Relaxed structures: IrIn2O6

Films of IrIn2O6 were cut with (001) or (100) faces. Each has the bulk's composition, and bare surfaces. Indices refer to the conventional cell of the ordered crystal (Pnnm). The in-plane lattice was held at the bulk's, and all atoms relaxed.

IrIn2O6 (Pnnm), relaxed in PBEsol:
{"group": "Pnnm", "cell": {"a": 4.989, "b": 5.473, "c": 8.702}, "sites": [["In", "4e", 0, 0, 0.1941], ["Ir", "2c", 0, 0.5, 0], ["O", "4g", 0.1949, 0.1933, 0], ["O", "8h", 0.2118, 0.6531, 0.1554]]}

IrIn2O6 (Pnnm), relaxed in r2SCAN+D3(BJ)-ATM:
{"group": "Pnnm", "cell": {"a": 4.928, "b": 5.468, "c": 8.712}, "sites": [["In", "4e", 0, 0, 0.1925], ["Ir", "2c", 0, 0.5, 0], ["O", "4g", 0.1988, 0.1914, 0], ["O", "8h", 0.2138, 0.6535, 0.155]]}

The (001) surface of IrIn2O6 (Pnnm), 13.1 Å film, relaxed in r2SCAN:
27
Lattice="4.9751 0 0 0 5.4718 0 0 0 25.0801" pbc="T T F"
O 1.492 0.866 6.804
In 2.488 2.736 6.769
O 3.484 4.606 6.804
Ir 2.488 0 8.129
O 3.55 1.647 8.241
O 1.425 3.825 8.241
O 1.458 0.865 9.526
O 3.517 4.607 9.526
In 2.488 2.736 9.92
In 0 0 10.809
O 3.927 1.891 11.196
O 1.048 3.581 11.196
O 0.964 1.043 12.54
Ir 0 2.736 12.54
O 4.011 4.429 12.54
O 3.927 1.891 13.884
O 1.048 3.581 13.884
In 0 0 14.272
In 2.488 2.736 15.16
O 1.458 0.865 15.555
O 3.517 4.607 15.555
O 3.55 1.647 16.839
O 1.425 3.825 16.839
Ir 2.488 0 16.951
O 1.492 0.866 18.277
In 2.488 2.736 18.311
O 3.484 4.606 18.277

The (001) surface of IrIn2O6 (Pnnm), 13.1 Å film, relaxed in PBEsol:
27
Lattice="4.9888 0 0 0 5.4728 0 0 0 25.0801" pbc="T T F"
O 1.493 0.855 6.812
In 2.494 2.736 6.769
O 3.496 4.618 6.812
Ir 2.494 0 8.132
O 3.558 1.635 8.244
O 1.43 3.838 8.244
O 1.465 0.865 9.527
O 3.523 4.608 9.527
In 2.494 2.736 9.924
In 0 0 10.807
O 3.94 1.891 11.196
O 1.049 3.582 11.196
O 0.963 1.054 12.54
Ir 0 2.736 12.54
O 4.026 4.418 12.54
O 3.94 1.891 13.884
O 1.049 3.582 13.884
In 0 0 14.273
In 2.494 2.736 15.156
O 1.465 0.865 15.553
O 3.523 4.608 15.553
O 3.558 1.635 16.836
O 1.43 3.838 16.836
Ir 2.494 0 16.948
O 1.493 0.855 18.268
In 2.494 2.736 18.311
O 3.496 4.618 18.268

The (001) surface of IrIn2O6 (Pnnm), 13.1 Å film, relaxed in r2SCAN+D3(BJ)-ATM:
27
Lattice="4.9277 0 0 0 5.4681 0 0 0 25.0801" pbc="T T F"
O 1.466 0.865 6.799
In 2.464 2.734 6.765
O 3.461 4.603 6.799
Ir 2.464 0 8.123
O 3.529 1.645 8.234
O 1.399 3.823 8.234
O 1.438 0.866 9.519
O 3.49 4.602 9.519
In 2.464 2.734 9.908
In 0 0 10.817
O 3.883 1.886 11.198
O 1.045 3.582 11.198
O 0.969 1.043 12.54
Ir 0 2.734 12.54
O 3.958 4.425 12.54
O 3.883 1.886 13.882
O 1.045 3.582 13.882
In 0 0 14.263
In 2.464 2.734 15.172
O 1.438 0.866 15.561
O 3.49 4.602 15.561
O 3.529 1.645 16.846
O 1.399 3.823 16.846
Ir 2.464 0 16.957
O 1.466 0.865 18.281
In 2.464 2.734 18.315
O 3.461 4.603 18.281

The (100) surface of IrIn2O6 (Pnnm), 10.0 Å film, relaxed in r2SCAN:
36
Lattice="5.4718 0 0 0 8.7043 0 0 0 22.5961" pbc="T T F"
O 4.587 2.984 6.607
O 1.669 4.352 6.602
O 4.587 5.72 6.607
Ir 5.396 4.352 7.516
In 2.728 2.773 7.746
In 2.728 5.932 7.746
O 0.844 3.009 8.639
O 0.844 5.695 8.639
O 3.829 4.352 8.698
O 3.591 1.316 8.95
O 3.591 7.388 8.95
O 1.058 0 9.064
In 0.006 1.683 10.026
In 0.006 7.021 10.026
Ir 2.737 0 10.065
O 4.453 0 11.011
O 1.928 1.373 11.09
O 1.928 7.331 11.09
O 4.664 2.979 11.506
O 4.664 5.725 11.506
O 1.717 4.352 11.586
Ir 0.001 4.352 12.531
In 2.742 2.669 12.57
In 2.742 6.035 12.57
O 3.794 4.352 13.532
O 0.855 3.036 13.646
O 0.855 5.668 13.646
O 1.093 0 13.898
O 3.58 1.343 13.957
O 3.58 7.361 13.957
In 5.464 1.58 14.85
In 5.464 7.125 14.85
Ir 2.66 0 15.08
O 4.405 0 15.994
O 1.851 1.368 15.989
O 1.851 7.336 15.989

The (100) surface of IrIn2O6 (Pnnm), 10.0 Å film, relaxed in PBEsol:
36
Lattice="5.4728 0 0 0 8.7017 0 0 0 22.5961" pbc="T T F"
O 4.587 2.987 6.591
O 1.653 4.351 6.588
O 4.587 5.715 6.591
Ir 5.399 4.351 7.509
In 2.733 2.772 7.74
In 2.733 5.929 7.74
O 0.841 3.008 8.623
O 0.841 5.693 8.623
O 3.844 4.351 8.694
O 3.597 1.315 8.949
O 3.597 7.386 8.949
O 1.071 0 9.064
In 0.006 1.689 10.027
In 0.006 7.012 10.027
Ir 2.739 0 10.058
O 4.437 0 11.007
O 1.924 1.373 11.087
O 1.924 7.329 11.087
O 4.66 2.978 11.51
O 4.66 5.724 11.51
O 1.7 4.351 11.589
Ir 0.003 4.351 12.538
In 2.743 2.662 12.569
In 2.743 6.04 12.569
O 3.807 4.351 13.532
O 0.86 3.036 13.647
O 0.86 5.666 13.647
O 1.108 0 13.902
O 3.577 1.342 13.973
O 3.577 7.359 13.973
In 5.47 1.578 14.857
In 5.47 7.123 14.857
Ir 2.662 0 15.087
O 4.389 0 16.008
O 1.851 1.364 16.005
O 1.851 7.337 16.005

The (100) surface of IrIn2O6 (Pnnm), 10.0 Å film, relaxed in r2SCAN+D3(BJ)-ATM:
36
Lattice="5.4681 0 0 0 8.7121 0 0 0 22.5961" pbc="T T F"
O 4.586 2.989 6.635
O 1.669 4.356 6.628
O 4.586 5.724 6.635
Ir 5.394 4.356 7.545
In 2.727 2.778 7.771
In 2.727 5.934 7.771
O 0.846 3.014 8.665
O 3.828 4.356 8.726
O 0.846 5.698 8.665
O 3.589 1.315 8.961
O 3.589 7.397 8.961
O 1.056 0 9.072
In 0.004 1.677 10.035
In 0.004 7.035 10.035
Ir 2.734 0 10.075
O 4.447 0 11.024
O 1.923 1.373 11.097
O 1.923 7.339 11.097
O 4.657 2.983 11.499
O 4.657 5.729 11.499
O 1.713 4.356 11.572
Ir 0 4.356 12.521
In 2.738 2.679 12.561
In 2.738 6.033 12.561
O 3.79 4.356 13.524
O 0.855 3.041 13.635
O 0.855 5.671 13.635
O 1.093 0 13.87
O 3.58 1.342 13.931
O 3.58 7.37 13.931
In 5.461 1.578 14.825
In 5.461 7.134 14.825
Ir 2.66 0 15.051
O 4.404 0 15.968
O 1.852 1.367 15.961
O 1.852 7.345 15.961
